Relaxed structures: Cs2Ga2Br3Cl3

Films of Cs2Ga2Br3Cl3 with (110) faces were cut to different thicknesses. Each has the bulk's composition, and bare surfaces. The in-plane lattice was held at the bulk's, and all atoms relaxed.

The (110) surface of Cs2Ga2Br3Cl3 (Fmm2), 7.5 Å film, relaxed in PBEsol (GPAW):
20
Lattice="7.5067 0 0 0 10.6475 0 0 0 20.2899" pbc="T T F"
Br 5.84 5.259 6.059
Cl 2.029 5.231 6.343
Ga 3.566 0.559 7.232
Ga 3.946 5.287 7.44
Cl 5.84 10.613 7.743
Cs 0.236 7.855 8.113
Cs 0.227 2.674 8.287
Cl 3.992 7.15 8.63
Br 4.042 3.311 8.759
Br 2.397 10.621 9.622
Br 0.853 5.297 10.668
Br 6.715 8.635 11.531
Cl 6.765 1.827 11.66
Cs 3.024 7.998 12.003
Cs 3.014 2.532 12.177
Cl 4.917 5.289 12.547
Ga 6.811 10.611 12.85
Ga 7.191 5.882 13.058
Cl 1.221 10.555 13.946
Br 4.916 10.583 14.231

The (110) surface of Cs2Ga2Br3Cl3 (Fmm2), 11.3 Å film, relaxed in PBEsol (GPAW):
30
Lattice="7.5067 0 0 0 10.6475 0 0 0 24.0424" pbc="T T F"
Br 6.67 4.941 5.681
Cl 2.96 5.615 6.291
Cl 5.363 8.296 6.42
Ga 5.013 6.135 6.831
Cs 0.823 7.63 8.066
Br 3.821 2.352 8.151
Ga 3.702 10.495 8.338
Cs 7.481 2.814 8.51
Cl 5.458 5.87 9.014
Br 1.428 10.505 10.143
Br 1.913 5.192 10.302
Cl 5.41 10.466 10.355
Cl 7.171 2.272 12.021
Cs 3.418 2.435 12.021
Ga 7.171 5.231 12.021
Cs 3.418 7.9 12.021
Br 7.171 7.977 12.021
Ga 7.171 10.541 12.021
Br 4.923 5.192 13.741
Cl 1.426 10.466 13.687
Br 5.407 10.505 13.9
Cl 1.378 5.87 15.028
Cs 6.861 2.814 15.533
Ga 3.134 10.495 15.704
Br 3.014 2.352 15.891
Cs 6.013 7.63 15.977
Ga 1.822 6.135 17.211
Cl 1.473 8.296 17.623
Cl 3.876 5.615 17.751
Br 0.166 4.941 18.361

The (110) surface of Cs2Ga2Br3Cl3 (Fmm2), 15.0 Å film, relaxed in PBEsol (GPAW):
40
Lattice="7.5067 0 0 0 10.6475 0 0 0 27.7948" pbc="T T F"
Br 5.391 5.403 6.467
Cl 1.783 5.403 6.764
Ga 3.621 5.412 8.114
Br 3.556 2.787 8.258
Cs 7.294 2.955 8.345
Ga 3.659 10.631 8.342
Cs 7.3 7.721 8.378
Cl 3.571 7.76 8.475
Cl 5.219 5.281 10.037
Br 1.498 10.635 10.053
Cl 5.546 10.643 10.122
Br 1.747 5.292 10.243
Cl 7.186 2.419 11.904
Ga 7.201 0.049 11.996
Cs 3.423 2.668 12.001
Ga 7.144 5.267 11.954
Cs 3.406 7.959 12.04
Br 7.172 8.129 11.981
Cl 1.409 0.034 13.611
Br 5.35 0.025 13.693
Br 5.072 5.348 14.102
Cl 1.505 5.358 14.184
Cs 7.016 2.636 15.754
Br 3.25 2.805 15.814
Ga 3.22 5.373 15.799
Cs 6.999 7.992 15.793
Ga 3.277 10.591 15.841
Cl 3.236 7.743 15.891
Br 1.168 10.616 17.552
Br 1.416 5.312 17.742
Cl 4.876 5.32 17.673
Cl 5.202 10.605 17.758
Cl 6.851 2.436 19.32
Cs 3.121 2.398 19.417
Ga 6.763 5.308 19.453
Br 6.866 8.111 19.537
Cs 3.128 8.278 19.45
Ga 6.801 0.088 19.681
Cl 1.132 0.079 21.031
Br 5.031 0.08 21.328
